Relaxed structures: Hf3CuZn8

One point defect at a time was put into Hf3CuZn8: Zn vacancy (site 1 of 4); Zn vacancy (site 4 of 4). The perfect cell has 36 atoms. Its lattice was held, and the atoms relaxed.

Hf3CuZn8 (Cm), relaxed in r2SCAN+D3(BJ)-ATM:
{"group": "Cm", "cell": {"a": 8.8, "b": 5.081, "c": 8.716, "beta": 109.67}, "sites": [["Cu", "2a", 0.1278, 0.5, 0.8843], ["Hf", "2a", 0.0063, 0.5, 0.519], ["Hf", "2a", 0.1256, 0, 0.3769], ["Hf", "2a", 0.4995, 0.5, 0.9984], ["Zn", "2a", 0.0632, 0.5, 0.1919], ["Zn", "2a", 0.0638, 0, 0.6921], ["Zn", "2a", 0.3138, 0.5, 0.4415], ["Zn", "2a", 0.3143, 0, 0.9429], ["Zn", "4b", 0.3142, 0.2504, 0.6922], ["Zn", "4b", 0.3145, 0.2487, 0.192]]}

A neutral Zn vacancy (site 1 of 4) in Hf3CuZn8 (Cm), 36-atom cell, relaxed in r2SCAN:
35
Lattice="-2.5498 -1.4721 -8.2392 -7.6494 4.4164 0 7.6495 4.4164 0" pbc="T T T"
Hf -5.068 2.962 -8.228
Hf -0.035 2.966 -8.227
Hf -2.548 7.319 -8.227
Zn -0.004 0.006 -7.768
Zn 2.553 4.41 -7.768
Cu -2.54 1.434 -7.264
Cu 2.522 1.5 -7.264
Cu 0.023 5.902 -7.28
Zn -3.807 3.691 -5.776
Zn -1.301 3.689 -5.789
Zn -2.555 5.862 -5.789
Zn -1.285 -0.734 -5.71
Zn -5.099 1.479 -5.709
Zn 0.004 1.481 -5.698
Zn -6.369 3.678 -5.709
Zn 1.272 3.671 -5.71
Zn 3.834 3.679 -5.698
Hf -2.549 1.494 -4.294
Hf -5.08 5.878 -4.294
Hf -0.021 5.876 -4.316
Zn -5.106 2.941 -3.639
Zn -0.011 2.968 -3.639
Zn -2.535 7.339 -3.639
Hf -7.649 4.405 -3.099
Hf -2.538 4.423 -3.093
Hf 2.54 4.423 -3.099
Zn -3.816 2.218 -1.577
Zn -1.269 2.196 -1.576
Zn 1.272 2.197 -1.586
Zn 3.817 2.219 -1.576
Zn -5.087 4.419 -1.577
Zn 5.088 4.42 -1.586
Zn 0 4.442 -1.491
Zn -1.253 6.612 -1.491
Zn 1.252 6.612 -1.499

A neutral Zn vacancy (site 1 of 4) in Hf3CuZn8 (Cm), 36-atom cell, relaxed in PBEsol (doubtful: it relaxed to a cell whose proportions differ from the given one's by over 8%):
35
Lattice="-2.5339 -1.463 -8.195 -7.6013 4.3886 -0.0001 7.6015 4.389 0" pbc="T T T"
Hf -5.047 2.938 -8.192
Hf -0.024 2.942 -8.191
Hf -2.532 7.286 -8.191
Zn -0.004 0.007 -7.727
Zn 2.538 4.382 -7.727
Cu -2.528 1.44 -7.224
Cu 2.517 1.48 -7.224
Cu 0.011 5.858 -7.234
Zn -3.782 3.668 -5.765
Zn -1.292 3.667 -5.778
Zn -2.537 5.825 -5.778
Zn -1.276 -0.73 -5.679
Zn -5.068 1.469 -5.68
Zn 0.004 1.472 -5.667
Zn 1.263 3.649 -5.679
Zn -6.329 3.653 -5.68
Zn 3.811 3.656 -5.667
Hf -2.533 1.488 -4.266
Hf -5.045 5.84 -4.266
Hf -0.023 5.839 -4.277
Zn -5.074 2.922 -3.62
Zn -0.013 2.954 -3.62
Zn -2.516 7.289 -3.62
Hf -7.6 4.377 -3.077
Hf -2.523 4.395 -3.075
Hf 2.524 4.395 -3.077
Zn -3.795 2.201 -1.57
Zn -1.263 2.186 -1.57
Zn 1.266 2.186 -1.581
Zn 3.795 2.202 -1.57
Zn -5.059 4.39 -1.57
Zn 5.06 4.392 -1.581
Zn 0 4.413 -1.464
Zn -1.246 6.571 -1.464
Zn 1.245 6.57 -1.475

A neutral Zn vacancy (site 1 of 4) in Hf3CuZn8 (Cm), 36-atom cell, relaxed in r2SCAN+D3(BJ)-ATM:
35
Lattice="-2.5403 -1.4666 -8.2076 -7.6209 4.3999 0 7.6209 4.3999 -0.0001" pbc="T T T"
Hf -5.048 2.952 -8.196
Hf -0.035 2.956 -8.195
Hf -2.539 7.291 -8.195
Zn -0.004 0.006 -7.738
Zn 2.544 4.394 -7.738
Cu 0.022 5.879 -7.252
Cu -2.534 1.434 -7.238
Cu 2.515 1.489 -7.238
Zn -3.791 3.678 -5.759
Zn -1.296 3.676 -5.771
Zn -2.545 5.839 -5.771
Zn -1.28 -0.731 -5.689
Zn -5.08 1.473 -5.689
Zn 0.004 1.475 -5.678
Zn -6.345 3.664 -5.689
Zn 1.267 3.658 -5.689
Zn 3.82 3.665 -5.678
Hf -2.54 1.489 -4.279
Hf -5.061 5.856 -4.279
Hf -0.021 5.854 -4.297
Zn -5.086 2.93 -3.625
Zn -0.011 2.957 -3.626
Zn -2.525 7.312 -3.626
Hf -7.62 4.388 -3.086
Hf -2.529 4.406 -3.081
Hf 2.531 4.406 -3.086
Zn -3.802 2.21 -1.57
Zn -1.264 2.188 -1.569
Zn 1.267 2.189 -1.579
Zn 3.803 2.211 -1.569
Zn -5.068 4.402 -1.57
Zn 5.069 4.403 -1.579
Zn 0 4.425 -1.481
Zn -1.248 6.588 -1.481
Zn 1.248 6.587 -1.49

A neutral Zn vacancy (site 4 of 4) in Hf3CuZn8 (Cm), 36-atom cell, relaxed in r2SCAN:
35
Lattice="-2.5498 -1.4722 -8.2392 -7.6494 4.4164 0.0001 7.6494 4.4165 0" pbc="T T T"
Hf 0.01 2.938 -8.228
Hf -5.071 2.956 -8.205
Hf -2.544 7.326 -8.212
Zn -0.018 0.023 -7.764
Zn 2.541 4.394 -7.754
Zn -2.439 4.358 -7.686
Cu -2.624 1.467 -7.302
Cu -4.913 5.793 -7.298
Cu -0.05 5.952 -7.286
Zn -1.284 -0.718 -5.698
Zn -5.12 1.47 -5.696
Zn -0.062 1.544 -5.727
Zn -6.37 3.695 -5.707
Zn -3.758 3.661 -5.694
Zn 1.173 3.704 -5.728
Zn 3.816 3.667 -5.701
Zn -2.495 5.839 -5.694
Hf -2.532 1.517 -4.298
Hf -5.093 5.883 -4.319
Hf -0.028 5.856 -4.288
Zn -0.083 2.994 -3.697
Zn -5.11 2.945 -3.642
Zn 5.103 2.948 -3.64
Hf -0.005 -0.003 -3.118
Hf 2.544 4.418 -3.109
Hf -2.575 4.442 -3.026
Zn -3.81 2.209 -1.59
Zn -1.272 2.204 -1.572
Zn 1.273 2.192 -1.637
Zn 3.813 2.216 -1.58
Zn -5.099 4.418 -1.567
Zn 0.006 4.419 -1.571
Zn 5.096 4.43 -1.596
Zn 1.269 6.615 -1.578
Zn -1.261 6.623 -1.549

A neutral Zn vacancy (site 4 of 4) in Hf3CuZn8 (Cm), 36-atom cell, relaxed in PBEsol (doubtful: it relaxed to a cell whose proportions differ from the given one's by over 8%):
35
Lattice="-2.5339 -1.463 -8.195 -7.6013 4.3886 -0.0001 7.6015 4.389 0" pbc="T T T"
Hf -5.038 2.94 -8.167
Hf -2.528 7.277 -8.171
Zn -0.018 0.02 -7.725
Zn 2.531 4.368 -7.714
Zn -2.399 4.316 -7.634
Cu -2.592 1.467 -7.255
Cu -4.921 5.778 -7.266
Cu -0.036 5.891 -7.24
Zn -1.277 -0.714 -5.669
Zn -5.088 1.463 -5.666
Zn -0.087 1.547 -5.707
Zn -3.727 3.635 -5.663
Zn 3.788 3.64 -5.673
Zn -6.329 3.678 -5.682
Zn 1.142 3.696 -5.707
Zn -2.473 5.798 -5.662
Hf -2.521 1.504 -4.261
Hf 2.533 1.462 -4.299
Hf -0.026 5.825 -4.252
Zn -0.085 2.976 -3.679
Zn -5.079 2.931 -3.623
Zn 5.069 2.926 -3.621
Hf -0.005 -0.003 -3.096
Hf 2.526 4.389 -3.087
Hf -2.558 4.413 -3.011
Zn -3.784 2.196 -1.58
Zn -1.26 2.19 -1.562
Zn 1.267 2.176 -1.632
Zn 3.792 2.199 -1.573
Zn -5.066 4.388 -1.557
Zn 0.008 4.391 -1.562
Zn 5.068 4.4 -1.588
Zn 1.263 6.574 -1.568
Zn -1.251 6.581 -1.531
Hf 2.555 4.377 -0.006

A neutral Zn vacancy (site 4 of 4) in Hf3CuZn8 (Cm), 36-atom cell, relaxed in r2SCAN+D3(BJ)-ATM:
35
Lattice="-2.5402 -1.4667 -8.2076 -7.6209 4.3999 0.0001 7.6209 4.4 -0.0001" pbc="T T T"
Hf -5.052 2.946 -8.173
Hf 0.01 2.927 -8.195
Hf -2.535 7.298 -8.179
Zn -0.017 0.021 -7.734
Zn -2.427 4.339 -7.652
Zn 2.533 4.379 -7.724
Cu -2.598 1.462 -7.276
Cu -4.933 5.791 -7.274
Cu -0.04 5.919 -7.261
Zn -1.279 -0.716 -5.678
Zn -5.1 1.465 -5.675
Zn -0.061 1.538 -5.708
Zn -3.744 3.649 -5.673
Zn -6.347 3.68 -5.686
Zn 1.17 3.688 -5.708
Zn 3.803 3.655 -5.68
Zn -2.487 5.817 -5.673
Hf -2.52 1.515 -4.284
Hf -0.029 5.83 -4.276
Hf -5.076 5.862 -4.302
Zn -0.08 2.981 -3.683
Zn -5.091 2.933 -3.628
Zn 5.084 2.937 -3.626
Hf -7.626 4.395 -3.105
Hf 2.535 4.402 -3.097
Hf -2.565 4.425 -3.015
Zn -3.796 2.201 -1.581
Zn -1.266 2.196 -1.565
Zn 1.268 2.184 -1.627
Zn 3.8 2.208 -1.572
Zn -5.08 4.401 -1.56
Zn 0.006 4.402 -1.564
Zn 5.077 4.413 -1.588
Zn 1.264 6.59 -1.57
Zn -1.256 6.598 -1.54
